Relaxed structures from a DFT study of Cu on Y's site in YOF (R-3m)

They can include metastable forms and reference structures, such as a clean host or a free molecule. Learned potentials proposed many of the starting structures, and made any amorphous part.

A periodic cell (CuF22O22Y21), relaxed in HSE06:
66
Lattice="7.5924 -6.5752 0 -7.5924 -2.1917 6.2998 -1.8981 -7.6711 -6.2998" pbc="T T T"
F -0.029 -8.771 -5.614
Y -1.888 -9.945 -4.626
Y 1.922 -9.863 -4.551
Y 3.758 -13.139 -4.488
O 0.02 -10.968 -3.981
O 3.804 -10.937 -4.021
O 1.912 -7.663 -4.018
O -1.788 -7.729 -3.885
O -3.971 -6.485 -2.361
O 0.025 -13.167 -2.29
O -1.856 -9.781 -2.335
O 1.914 -9.85 -2.27
O 5.698 -9.849 -2.32
O -0.053 -6.658 -2.343
Cu -1.173 -8.092 -2.245
Y 1.991 -7.676 -1.752
Y 0.069 -11.026 -1.732
Y 3.832 -11.015 -1.726
Y -3.818 -10.915 -1.729
Y -5.638 -7.691 -1.745
Y 5.696 -7.659 -1.747
Y -0.064 -4.398 -1.73
F -0.12 -8.707 -0.798
F -5.697 -12.037 -0.673
F -1.873 -12.035 -0.731
F -7.584 -8.783 -0.688
F 3.848 -8.72 -0.661
F 1.864 -5.528 -0.746
F -0.023 -2.215 -0.697
F 1.868 -12.031 -0.637
F -3.938 -8.859 -0.63
F -1.886 -5.305 -0.609
F 1.837 -7.72 0.636
F -1.892 -14.322 0.722
F -3.767 -11 0.694
F -0.018 -10.91 0.673
F -5.715 -7.633 0.7
F 5.806 -7.617 0.741
F -3.835 -4.361 0.719
F 0.077 -4.384 0.698
F 3.779 -4.395 0.697
F -1.896 -7.656 0.856
Y -1.91 -12.043 1.749
Y 3.788 -8.793 1.739
Y -7.518 -8.731 1.66
Y -3.756 -8.739 1.687
Y -1.908 -5.504 1.719
Y -0.037 -8.741 1.754
Y -5.704 -5.461 1.764
Y 1.91 -5.503 1.751
O -1.9 -9.874 2.308
O 1.872 -9.855 2.304
O -7.594 -6.596 2.308
O -3.825 -6.55 2.313
O 0.019 -6.553 2.32
O 3.77 -6.63 2.251
O -1.861 -3.285 2.296
O -3.778 -8.756 3.986
O -0.013 -8.755 4.008
O -5.722 -5.477 4.028
O -1.907 -5.462 4.011
O -3.805 -2.23 3.971
Y -5.705 -3.288 4.542
Y -3.798 -6.562 4.556
Y -0.012 -6.564 4.557
F -1.911 -7.657 5.603

A periodic cell (CuF22O22Y21, charge -1, net moment 1 μB), relaxed in HSE06:
66
Lattice="7.5924 -6.5752 0 -7.5924 -2.1917 6.2998 -1.8981 -7.6711 -6.2998" pbc="T T T"
F 0.014 -8.792 -5.631
Y -1.889 -9.897 -4.592
Y 1.925 -9.869 -4.555
Y 3.805 -13.162 -4.487
O 0.028 -10.964 -3.993
O 3.818 -10.943 -4.017
O -1.841 -7.7 -4.021
O 1.915 -7.672 -4.024
O 0.019 -13.159 -2.29
O -5.706 -9.897 -2.329
O -1.87 -9.86 -2.32
O 1.916 -9.858 -2.291
O 5.701 -9.848 -2.316
O 0.014 -6.607 -2.316
O -3.964 -6.486 -2.344
Cu -1.269 -8.037 -2.213
Y 1.939 -7.674 -1.755
Y 0.035 -10.984 -1.74
Y 3.825 -11.008 -1.731
Y -3.786 -10.911 -1.744
Y -5.642 -7.682 -1.742
Y 5.692 -7.667 -1.747
Y -0.05 -4.422 -1.728
F -5.683 -12.053 -0.69
F -1.878 -12.054 -0.709
F -7.589 -8.787 -0.689
F -0.02 -8.766 -0.711
F 3.819 -8.745 -0.681
F 1.907 -5.499 -0.7
F -0.015 -2.196 -0.694
F 1.858 -12.026 -0.635
F -3.949 -8.855 -0.622
F -1.894 -5.301 -0.604
F -1.886 -14.263 0.687
F -3.767 -11.001 0.692
F -0.026 -10.946 0.7
F 1.877 -7.692 0.666
F 5.726 -7.66 0.698
F -5.726 -7.634 0.71
F -3.846 -4.368 0.719
F 0.07 -4.375 0.705
F 3.807 -4.391 0.699
F -1.903 -7.656 0.845
Y -1.903 -12.05 1.746
Y -7.563 -8.755 1.705
Y 3.788 -8.785 1.734
Y -3.769 -8.743 1.694
Y -0.036 -8.744 1.725
Y -1.902 -5.498 1.714
Y -5.713 -5.47 1.761
Y 1.921 -5.489 1.751
O -1.906 -9.87 2.304
O 1.868 -9.858 2.299
O -7.601 -6.589 2.308
O -3.822 -6.551 2.312
O 0.025 -6.556 2.308
O 3.782 -6.62 2.267
O -1.881 -3.286 2.281
O -3.787 -8.755 3.991
O -0.012 -8.757 3.999
O -5.716 -5.483 4.024
O -1.894 -5.469 4.001
Y -5.704 -3.29 4.545
Y -3.792 -6.563 4.558
Y -0.002 -6.565 4.555
F -1.9 -7.663 5.6

A periodic cell (CuF22O22Y21, charge -2), relaxed in HSE06:
66
Lattice="7.5924 -6.5752 0 -7.5924 -2.1917 6.2998 -1.8981 -7.6711 -6.2998" pbc="T T T"
F 0.083 -8.832 -5.658
Y -1.887 -9.853 -4.577
Y 1.928 -9.868 -4.567
Y 3.799 -13.16 -4.518
O -1.905 -7.662 -4.356
O 0.026 -10.958 -4.002
O 3.828 -10.955 -4.027
O 1.919 -7.671 -4.03
O 1.929 -9.874 -2.35
O 0.019 -13.145 -2.276
O -5.714 -9.887 -2.33
O -1.877 -9.875 -2.327
O 5.696 -9.845 -2.308
O 0.039 -6.598 -2.297
O -3.953 -6.489 -2.349
Cu -1.292 -8.019 -2.248
Y -3.77 -10.904 -1.757
Y 1.89 -7.698 -1.754
Y 3.812 -11.011 -1.746
Y 0.017 -10.928 -1.749
Y -5.638 -7.666 -1.739
Y 5.681 -7.671 -1.737
Y -0.045 -4.445 -1.717
F -5.651 -12.065 -0.72
F -1.899 -12.007 -0.745
F -7.588 -8.793 -0.684
F 3.754 -8.793 -0.704
F 1.904 -5.478 -0.697
F -0.016 -2.192 -0.683
F 1.872 -11.999 -0.639
F -3.981 -8.867 -0.599
F -1.907 -5.274 -0.587
F 0.284 -8.949 -0.509
F -1.859 -14.136 0.631
F 5.602 -7.722 0.641
F -3.763 -11.001 0.706
F -5.743 -7.612 0.714
F 1.942 -7.609 0.727
F 0.061 -4.378 0.72
F 3.793 -4.384 0.686
F -0.049 -11.052 0.759
F -3.85 -4.375 0.754
F -1.891 -7.658 0.858
Y -7.596 -8.776 1.731
Y 3.776 -8.776 1.735
Y -3.776 -8.748 1.711
Y -0.034 -8.742 1.741
Y -1.901 -5.494 1.724
Y -1.896 -12.056 1.755
Y -5.732 -5.479 1.771
Y 1.923 -5.478 1.77
O -1.908 -9.864 2.311
O 1.854 -9.859 2.303
O -7.609 -6.609 2.346
O -3.827 -6.562 2.314
O 0.029 -6.555 2.316
O 3.793 -6.604 2.293
O -1.889 -3.278 2.283
O -3.795 -8.763 4.009
O -0.015 -8.755 4.022
O -5.712 -5.476 4.028
O -1.893 -5.48 3.994
Y -3.796 -6.568 4.552
Y 0.005 -6.553 4.564
Y -5.704 -3.285 4.554
F -1.899 -7.656 5.612

A periodic cell (CuF22O22Y21, charge -4), relaxed in HSE06:
66
Lattice="7.5924 -6.5752 0 -7.5924 -2.1917 6.2998 -1.8981 -7.6711 -6.2998" pbc="T T T"
F 0.07 -8.835 -5.644
Y -1.904 -9.869 -4.591
Y 1.934 -9.853 -4.569
Y 3.802 -13.168 -4.484
O -1.905 -7.667 -4.342
O 3.823 -10.971 -4.013
O 0.027 -10.943 -4
O 1.906 -7.675 -4.036
O 0.025 -13.145 -2.283
O -5.706 -9.869 -2.335
O -1.866 -9.865 -2.324
O 1.926 -9.885 -2.347
O 5.696 -9.843 -2.311
O 0.024 -6.591 -2.286
O -3.948 -6.491 -2.315
Cu -1.276 -8.023 -2.234
O 3.683 -6.646 -2.237
Y 0.011 -10.952 -1.74
Y 3.833 -10.992 -1.725
Y -3.769 -10.863 -1.75
Y -5.664 -7.662 -1.72
Y 1.851 -7.72 -1.732
Y -0.039 -4.419 -1.704
F -5.674 -12.057 -0.7
F -1.892 -11.997 -0.747
F 1.877 -11.989 -0.654
F -7.556 -8.808 -0.666
F 3.746 -8.825 -0.694
F 1.888 -5.456 -0.687
F -0.009 -2.204 -0.669
F -4.008 -8.856 -0.557
F -1.897 -5.254 -0.566
F 0.289 -8.982 -0.46
F -1.859 -14.157 0.61
F 5.601 -7.71 0.624
F -0.052 -11.114 0.729
F -3.776 -11.04 0.694
F -1.883 -7.665 0.659
F -5.789 -7.584 0.698
F 1.985 -7.586 0.698
F -3.862 -4.368 0.74
F 0.079 -4.35 0.719
F 3.809 -4.376 0.695
Y -1.896 -12.1 1.745
Y -7.577 -8.779 1.723
Y 3.776 -8.788 1.718
Y -3.672 -8.686 1.782
Y -0.136 -8.675 1.812
Y -1.905 -5.614 1.784
Y 1.962 -5.454 1.753
Y -5.769 -5.448 1.771
O -1.905 -9.972 2.244
O -3.919 -6.514 2.249
O 1.856 -9.841 2.29
O 3.814 -6.606 2.301
O 0.116 -6.497 2.253
O -1.889 -3.256 2.276
O -7.622 -6.631 2.357
O -5.719 -5.482 4.013
O -1.899 -5.332 4.04
O 0.097 -8.816 4.077
Y -1.906 -9.736 4.49
Y -3.684 -6.637 4.474
Y -0.115 -6.615 4.489
Y -5.662 -3.321 4.551
F -1.902 -7.649 5.711

A periodic cell (CuF22O22Y21, charge -3, net moment 1 μB), relaxed in HSE06:
66
Lattice="7.5924 -6.5752 0 -7.5924 -2.1917 6.2998 -1.8981 -7.6711 -6.2998" pbc="T T T"
F 0.079 -8.828 -5.706
Y 3.774 -13.14 -4.518
Y -1.841 -9.826 -4.539
Y 1.874 -9.833 -4.527
O -1.96 -7.634 -4.366
O 0.033 -11.032 -4.029
O 3.829 -10.946 -4.03
Cu -1.097 -8.128 -2.387
O 0.014 -13.155 -2.276
O -1.935 -9.936 -2.301
O 1.995 -9.918 -2.321
O 5.694 -9.831 -2.307
O -3.986 -6.483 -2.348
O 0.063 -6.511 -2.263
Y 0.019 -10.879 -1.781
Y 1.843 -7.729 -1.786
Y 3.826 -11.018 -1.745
Y -3.791 -10.917 -1.748
Y -5.655 -7.661 -1.731
Y 5.669 -7.666 -1.729
Y -0.041 -4.416 -1.71
F -5.66 -12.071 -0.717
F -1.897 -12.026 -0.734
F -7.594 -8.794 -0.68
F 3.754 -8.786 -0.699
F 1.922 -5.463 -0.678
F -0.018 -2.179 -0.675
F 1.857 -12.003 -0.624
F -3.995 -8.861 -0.598
F -1.909 -5.267 -0.577
F 0.285 -8.953 -0.479
F -1.861 -14.135 0.629
F 5.588 -7.719 0.634
F -3.757 -11.002 0.696
F -5.748 -7.606 0.713
F 1.934 -7.619 0.727
F -3.858 -4.375 0.749
F 0.05 -4.38 0.722
F 3.807 -4.386 0.681
F -0.058 -11.043 0.764
F -1.879 -7.649 0.849
Y -1.901 -12.062 1.748
Y 3.781 -8.779 1.729
Y -3.759 -8.735 1.706
Y -1.898 -5.481 1.727
Y -7.597 -8.827 1.771
Y -0.037 -8.742 1.751
Y -5.747 -5.485 1.762
Y 1.92 -5.5 1.762
O -5.604 -9.824 2.245
O -1.904 -9.86 2.313
O 1.849 -9.861 2.298
O -7.613 -6.596 2.344
O -3.827 -6.552 2.311
O 0.02 -6.558 2.322
O 3.785 -6.615 2.293
O -1.904 -3.283 2.281
O -3.788 -8.754 4.012
O -0.015 -8.754 4.026
O -5.71 -5.47 4.026
O -1.895 -5.486 3.998
O -3.83 -2.214 3.969
Y -5.708 -3.282 4.548
Y -3.802 -6.574 4.558
Y 0.012 -6.543 4.577
F -1.895 -7.654 5.611

A periodic cell (CuF22O22Y21, net moment 2 μB), relaxed in HSE06:
66
Lattice="7.5924 -6.5752 0 -7.5924 -2.1917 6.2998 -1.8981 -7.6711 -6.2998" pbc="T T T"
F -0.003 -8.791 -5.617
Y 3.739 -13.128 -4.615
Y -1.883 -9.906 -4.603
Y 1.904 -9.856 -4.553
O -1.922 -7.649 -4.177
O 1.933 -14.206 -3.956
O 3.781 -11.015 -3.996
O -0.01 -10.943 -3.956
O 1.884 -7.647 -3.994
O 0.025 -13.14 -2.256
O -5.717 -9.867 -2.332
O 1.944 -9.875 -2.332
O 5.684 -9.853 -2.33
O -1.831 -9.587 -2.321
Cu -1.951 -7.655 -2.266
O -0.213 -6.787 -2.316
O -3.615 -6.671 -2.315
Y 3.848 -10.992 -1.729
Y -3.812 -10.904 -1.727
Y 0.036 -10.894 -1.715
Y -5.64 -7.689 -1.714
Y 1.869 -7.724 -1.725
Y 5.679 -7.668 -1.748
Y -0.067 -4.424 -1.706
F -1.911 -11.919 -0.796
F 1.79 -5.542 -0.802
F 1.988 -12.06 -0.748
F -5.682 -12.022 -0.694
F -7.563 -8.779 -0.683
F 3.78 -8.81 -0.694
F -0.036 -2.215 -0.686
F -3.963 -8.88 -0.592
F -1.894 -5.271 -0.581
F 0.242 -8.912 -0.536
F -1.875 -14.171 0.638
F -0.001 -11.116 0.715
F 5.657 -7.682 0.674
F -5.732 -7.609 0.707
F 1.983 -7.593 0.743
F 0.076 -4.375 0.727
F 3.717 -4.388 0.663
F -3.782 -11.031 0.751
F -1.899 -7.654 0.806
F -3.832 -4.364 0.772
Y -7.548 -8.76 1.69
Y -3.765 -8.752 1.726
Y 3.787 -8.766 1.746
Y -0.027 -8.735 1.73
Y -1.907 -5.501 1.74
Y -1.897 -12.065 1.753
Y -5.712 -5.478 1.781
Y 1.9 -5.473 1.799
O -1.885 -9.876 2.295
O 1.86 -9.851 2.299
O -3.82 -6.571 2.323
O 0.016 -6.554 2.324
O -1.845 -3.267 2.334
O -7.595 -6.655 2.377
O -3.798 -8.78 4.015
O -0.022 -8.744 4.031
O -5.725 -5.471 4.026
O -1.916 -5.469 4.017
Y -5.717 -3.281 4.545
Y -3.819 -6.574 4.552
Y -0.004 -6.544 4.56
F -1.917 -7.65 5.635

A periodic cell (CuF22O22Y21, charge +2, net moment 2 μB), relaxed in HSE06:
66
Lattice="7.5924 -6.5752 0 -7.5924 -2.1917 6.2998 -1.8981 -7.6711 -6.2998" pbc="T T T"
F -0.125 -8.715 -5.491
Y 3.669 -13.087 -4.746
Y -1.923 -9.911 -4.586
Y 1.872 -9.833 -4.523
O -2.023 -7.589 -4.099
O -0.021 -10.967 -3.974
O 1.891 -7.615 -4.004
O 1.956 -14.175 -3.88
O 3.757 -11.041 -3.906
O -2.683 -7.223 -2.876
O 1.893 -9.811 -2.259
O 5.704 -9.776 -2.33
O -1.773 -9.668 -2.273
O -0.121 -6.782 -2.253
O -0.042 -13.163 -2.242
Y 5.7 -7.616 -1.78
Y 0.044 -10.969 -1.739
Y -3.865 -10.925 -1.694
Y 3.852 -10.761 -1.678
Y -5.846 -7.812 -1.661
Y 1.937 -7.651 -1.732
Y -0.085 -4.383 -1.684
Cu -1.479 -7.925 -1.617
F 2.36 -12.311 -1.137
F -1.942 -11.924 -0.761
F -3.966 -8.779 -0.669
F 3.798 -8.729 -0.698
F 1.801 -5.514 -0.748
F -1.999 -5.317 -0.679
F -0.03 -2.199 -0.664
F -5.769 -12.001 -0.626
F -7.615 -8.806 -0.649
F 0.015 -8.8 -0.577
F -1.925 -14.171 0.644
F 0.151 -11.184 0.569
F -5.807 -7.567 0.695
F -1.913 -7.624 0.656
F 5.653 -7.649 0.671
F -0.013 -4.365 0.718
F 3.72 -4.382 0.663
F -3.898 -4.311 0.734
F -3.817 -11.018 0.754
F 1.957 -7.619 0.751
Y -1.899 -12.061 1.738
Y -7.562 -8.731 1.731
Y -3.766 -8.736 1.698
Y -1.942 -5.473 1.731
Y 3.771 -8.756 1.78
Y -0.013 -8.704 1.764
Y -5.719 -5.475 1.828
Y 1.875 -5.472 1.789
O -1.862 -9.858 2.23
O 1.83 -9.85 2.325
O -3.825 -6.563 2.294
O -0.036 -6.531 2.308
O -7.632 -6.64 2.401
O -1.878 -3.245 2.357
O -3.785 -8.749 3.98
O -0.037 -8.708 4.029
O -5.749 -5.481 4.032
O -1.97 -5.436 4.02
O -3.873 -2.247 3.995
Y -3.847 -6.556 4.538
Y -0.07 -6.514 4.555
Y -5.77 -3.305 4.563
F -1.949 -7.625 5.61

A periodic cell (CuF22O22Y21, charge +1, net moment 3 μB), relaxed in HSE06:
66
Lattice="7.5924 -6.5752 0 -7.5924 -2.1917 6.2998 -1.8981 -7.6711 -6.2998" pbc="T T T"
F -0.002 -8.804 -5.617
Y 3.736 -13.131 -4.654
Y -1.895 -9.921 -4.636
Y 1.891 -9.856 -4.532
O -1.906 -7.648 -4.198
O 3.776 -11.056 -3.961
O 1.859 -7.633 -3.967
O 1.96 -14.187 -3.924
O -0.04 -10.928 -3.903
O 1.965 -9.873 -2.317
O 5.686 -9.829 -2.337
O -1.887 -9.499 -2.323
Cu -1.896 -7.669 -2.269
O -3.494 -6.754 -2.305
O -0.294 -6.777 -2.315
O 0.03 -13.157 -2.234
Y 5.689 -7.646 -1.766
Y -3.873 -10.95 -1.712
Y 3.878 -10.954 -1.711
Y 0.097 -10.937 -1.681
Y -5.665 -7.736 -1.698
Y 1.916 -7.732 -1.707
Y -0.059 -4.371 -1.7
F 1.757 -5.561 -0.86
F 2.053 -12.097 -0.811
F -1.918 -11.854 -0.847
F -5.69 -12.026 -0.691
F -7.562 -8.789 -0.677
F 3.785 -8.81 -0.697
F -0.044 -2.205 -0.689
F -4.007 -8.928 -0.573
F -1.885 -5.236 -0.576
F 0.246 -8.913 -0.548
F -1.876 -14.148 0.618
F 0.02 -11.161 0.686
F 5.657 -7.684 0.673
F -5.741 -7.599 0.7
F 2.007 -7.569 0.743
F 0.105 -4.363 0.719
F 3.684 -4.384 0.671
F -3.799 -11.065 0.788
F -1.908 -7.647 0.801
F -3.834 -4.358 0.776
Y -3.758 -8.753 1.729
Y 3.786 -8.766 1.748
Y -7.534 -8.739 1.655
Y -0.031 -8.717 1.726
Y -1.917 -5.51 1.743
Y -1.895 -12.065 1.751
Y -5.706 -5.474 1.792
Y 1.902 -5.469 1.828
O -1.872 -9.877 2.275
O 1.849 -9.842 2.285
O -3.831 -6.579 2.323
O 0.016 -6.54 2.32
O -1.837 -3.27 2.348
O -7.594 -6.664 2.39
O -3.789 -8.791 4.016
O -0.025 -8.727 4.029
O -5.73 -5.454 4.028
O -1.936 -5.483 4.022
O -3.843 -2.208 3.962
Y -3.836 -6.581 4.545
Y -0.018 -6.536 4.55
Y -5.735 -3.278 4.534
F -1.929 -7.645 5.644

A periodic cell (CuF22O22Y21, charge +1, net moment 1 μB), relaxed in DD-RSH-CAM:
66
Lattice="7.5924 -6.5752 0 -7.5924 -2.1917 6.2998 -1.8981 -7.6711 -6.2998" pbc="T T T"
F -0.084 -8.735 -5.5
Y 3.696 -13.104 -4.728
Y -1.934 -9.939 -4.564
Y 1.87 -9.83 -4.524
O -1.974 -7.627 -4.16
O -0.009 -10.979 -3.995
O 1.907 -7.611 -4.017
O 1.94 -14.182 -3.884
O 3.753 -11.034 -3.899
O -2.707 -7.211 -2.97
O -1.86 -9.827 -2.305
O 1.864 -9.793 -2.26
O 5.69 -9.776 -2.316
O -0.023 -6.635 -2.273
O -0.048 -13.157 -2.231
Y -0.025 -10.956 -1.761
Cu -1.397 -7.97 -1.787
Y 5.703 -7.624 -1.765
Y -3.813 -10.908 -1.72
Y 3.831 -10.74 -1.674
Y -5.853 -7.821 -1.661
Y 1.917 -7.61 -1.746
Y -0.086 -4.425 -1.694
F 2.449 -12.37 -1.224
F -1.942 -11.988 -0.693
F 3.784 -8.713 -0.701
F 1.876 -5.489 -0.684
F -0.04 -2.177 -0.65
F -5.757 -12.022 -0.632
F -7.617 -8.805 -0.647
F -4.027 -8.803 -0.624
F -0.017 -8.776 -0.622
F -2.021 -5.254 -0.629
F 0.178 -11.147 0.537
F -1.928 -14.185 0.673
F 5.617 -7.651 0.684
F 1.932 -7.635 0.747
F -5.827 -7.531 0.694
F -0.001 -4.377 0.72
F 3.768 -4.38 0.684
F -3.977 -4.303 0.711
F -3.816 -11.019 0.758
F -1.918 -7.625 0.801
Y -1.918 -12.064 1.749
Y -3.756 -8.73 1.708
Y -1.942 -5.489 1.731
Y 3.755 -8.763 1.782
Y -7.549 -8.702 1.772
Y -0.024 -8.695 1.764
Y -5.733 -5.457 1.846
Y 1.889 -5.475 1.786
O -1.858 -9.871 2.246
O 1.812 -9.843 2.348
O -3.843 -6.541 2.313
O -0.012 -6.527 2.322
O -1.926 -3.276 2.303
O -7.643 -6.58 2.372
O -3.776 -8.737 3.985
O -0.04 -8.712 4.034
O -5.751 -5.483 4.048
O -1.946 -5.441 4.021
O -3.871 -2.249 3.994
Y -3.834 -6.541 4.553
Y -0.063 -6.522 4.567
Y -5.767 -3.308 4.591
F -1.933 -7.632 5.612

A periodic cell (CuF22O22Y21, charge -1, net moment 1 μB), relaxed in DD-RSH-CAM:
66
Lattice="7.5924 -6.5752 0 -7.5924 -2.1917 6.2998 -1.8981 -7.6711 -6.2998" pbc="T T T"
F 0.019 -8.795 -5.634
Y -1.885 -9.895 -4.593
Y 1.927 -9.87 -4.556
Y 3.809 -13.164 -4.492
O 0.032 -10.968 -3.995
O 3.823 -10.944 -4.017
O -1.839 -7.701 -4.027
O 1.918 -7.674 -4.024
O 0.019 -13.159 -2.293
O -5.703 -9.897 -2.331
O -1.864 -9.863 -2.322
O 1.915 -9.856 -2.294
O 5.702 -9.85 -2.316
O 0.017 -6.61 -2.317
O -3.978 -6.479 -2.35
Cu -1.3 -8.019 -2.192
Y 1.937 -7.671 -1.756
Y 0.034 -10.984 -1.742
Y 3.818 -11.002 -1.734
Y -3.781 -10.916 -1.745
Y -5.65 -7.683 -1.743
Y 5.695 -7.666 -1.75
Y -0.042 -4.423 -1.732
F -5.68 -12.057 -0.692
F -1.875 -12.056 -0.712
F -7.59 -8.789 -0.69
F -0.026 -8.763 -0.723
F 3.818 -8.742 -0.684
F 1.91 -5.5 -0.702
F -0.014 -2.195 -0.694
F 1.854 -12.024 -0.634
F -3.967 -8.866 -0.614
F -1.894 -5.279 -0.596
F -1.883 -14.259 0.685
F -3.765 -11.003 0.694
F -0.026 -10.943 0.7
F 1.875 -7.694 0.665
F 5.724 -7.665 0.696
F -5.728 -7.634 0.713
F -3.846 -4.365 0.723
F 0.072 -4.374 0.706
F 3.807 -4.392 0.699
F -1.903 -7.655 0.873
Y -1.901 -12.049 1.745
Y -7.563 -8.757 1.705
Y 3.786 -8.787 1.734
Y -3.769 -8.743 1.702
Y -0.035 -8.745 1.728
Y -1.901 -5.498 1.722
Y 1.923 -5.49 1.749
Y -5.714 -5.471 1.761
O -1.905 -9.873 2.305
O 1.867 -9.859 2.301
O -7.603 -6.59 2.309
O 0.029 -6.556 2.308
O 3.784 -6.624 2.267
O -3.824 -6.55 2.313
O -1.879 -3.284 2.282
O -3.788 -8.758 3.992
O -0.008 -8.759 3.998
O -5.713 -5.481 4.021
O -1.892 -5.47 4
Y -5.699 -3.292 4.546
Y -3.79 -6.563 4.555
Y -0.002 -6.567 4.551
F -1.898 -7.664 5.593

A periodic cell (CuF22O22Y21, charge -3, net moment 1 μB), relaxed in DD-RSH-CAM:
66
Lattice="7.5924 -6.5752 0 -7.5924 -2.1917 6.2998 -1.8981 -7.6711 -6.2998" pbc="T T T"
F 0.082 -8.828 -5.706
Y 3.777 -13.143 -4.515
Y -1.83 -9.829 -4.521
Y 1.881 -9.838 -4.527
O -1.959 -7.638 -4.33
O 0.049 -11.039 -4.035
O 3.836 -10.948 -4.029
O 0.019 -13.161 -2.279
O -1.935 -10.002 -2.315
O 2.001 -9.92 -2.321
O 5.697 -9.825 -2.308
Cu -1.227 -8.053 -2.294
O -3.99 -6.483 -2.346
O 0.118 -6.473 -2.276
Y 0.022 -10.889 -1.791
Y 1.846 -7.729 -1.795
Y 3.829 -11.013 -1.749
Y -3.795 -10.935 -1.748
Y -5.659 -7.667 -1.735
Y 5.67 -7.665 -1.729
Y -0.031 -4.396 -1.714
F -5.664 -12.081 -0.719
F -1.893 -12.051 -0.72
F -7.592 -8.796 -0.682
F 3.756 -8.786 -0.703
F 1.942 -5.445 -0.655
F -0.014 -2.171 -0.674
F 1.847 -12.002 -0.617
F -4.003 -8.872 -0.595
F -1.9 -5.254 -0.576
F 0.242 -8.929 -0.518
F -1.862 -14.152 0.632
F 5.59 -7.715 0.628
F -3.752 -11.011 0.686
F -5.753 -7.61 0.716
F 1.924 -7.631 0.716
F -3.86 -4.376 0.742
F 0.053 -4.373 0.725
F 3.833 -4.391 0.685
F -0.056 -11.021 0.762
F -1.882 -7.646 0.868
Y -1.896 -12.062 1.739
Y 3.786 -8.781 1.723
Y -3.759 -8.739 1.706
Y -0.033 -8.747 1.742
Y -1.898 -5.478 1.725
Y -7.595 -8.83 1.792
Y -5.746 -5.483 1.75
Y 1.92 -5.505 1.751
O -5.596 -9.835 2.239
O -1.905 -9.858 2.312
O 1.851 -9.858 2.298
O -7.614 -6.581 2.334
O -3.831 -6.552 2.314
O 0.025 -6.557 2.322
O 3.783 -6.619 2.287
O -1.914 -3.288 2.275
O -3.791 -8.754 4.008
O -0.015 -8.753 4.015
O -5.711 -5.465 4.022
O -1.896 -5.49 3.993
O -3.831 -2.218 3.966
Y -5.707 -3.28 4.549
Y -3.805 -6.576 4.559
Y 0.013 -6.545 4.581
F -1.892 -7.656 5.604

A periodic cell (CuF22O22Y21, net moment 2 μB), relaxed in DD-RSH-CAM:
66
Lattice="7.5924 -6.5752 0 -7.5924 -2.1917 6.2998 -1.8981 -7.6711 -6.2998" pbc="T T T"
F -0.003 -8.797 -5.608
Y 3.685 -13.103 -4.605
Y -1.884 -9.963 -4.596
Y 1.893 -9.842 -4.554
O -1.909 -7.643 -4.339
O 1.91 -14.208 -3.963
O -0.007 -10.963 -3.965
O 3.761 -11.001 -4.001
O 1.905 -7.636 -4.005
O -1.865 -9.604 -2.362
O -0.212 -6.755 -2.362
O 0.016 -13.146 -2.254
O -5.703 -9.864 -2.339
O 1.924 -9.857 -2.332
O 5.681 -9.868 -2.335
O -3.618 -6.676 -2.347
Cu -1.908 -7.674 -2.033
Y 3.833 -11.001 -1.743
Y -3.794 -10.9 -1.744
Y 0.014 -10.89 -1.727
Y -5.629 -7.678 -1.725
Y 1.853 -7.704 -1.734
Y 5.681 -7.68 -1.737
Y -0.059 -4.441 -1.728
F 1.992 -12.061 -0.773
F -1.912 -11.917 -0.797
F 1.791 -5.539 -0.813
F -5.679 -12.014 -0.684
F -7.549 -8.784 -0.671
F 3.785 -8.813 -0.693
F -0.044 -2.231 -0.678
F -3.965 -8.876 -0.582
F -1.902 -5.28 -0.58
F 0.21 -8.892 -0.543
F -1.867 -14.153 0.639
F 0.007 -11.105 0.701
F 5.655 -7.68 0.69
F -5.727 -7.59 0.707
F 1.97 -7.6 0.736
F 0.075 -4.394 0.732
F 3.718 -4.395 0.664
F -3.771 -11.023 0.76
F -1.897 -7.661 0.821
F -3.846 -4.37 0.777
Y -1.896 -12.061 1.749
Y -3.748 -8.758 1.742
Y 3.785 -8.769 1.739
Y -7.493 -8.718 1.695
Y -0.02 -8.737 1.747
Y -5.703 -5.464 1.784
Y -1.915 -5.512 1.752
Y 1.888 -5.486 1.809
O -1.872 -9.881 2.305
O 1.863 -9.843 2.308
O -3.821 -6.576 2.327
O 0.013 -6.563 2.333
O -1.861 -3.295 2.313
O -7.581 -6.621 2.363
O -3.789 -8.783 4.02
O -0.017 -8.75 4.047
O -5.715 -5.463 4.025
O -1.917 -5.475 4.021
Y -3.816 -6.575 4.552
Y -0.007 -6.548 4.57
Y -5.704 -3.279 4.557
F -1.916 -7.651 5.649
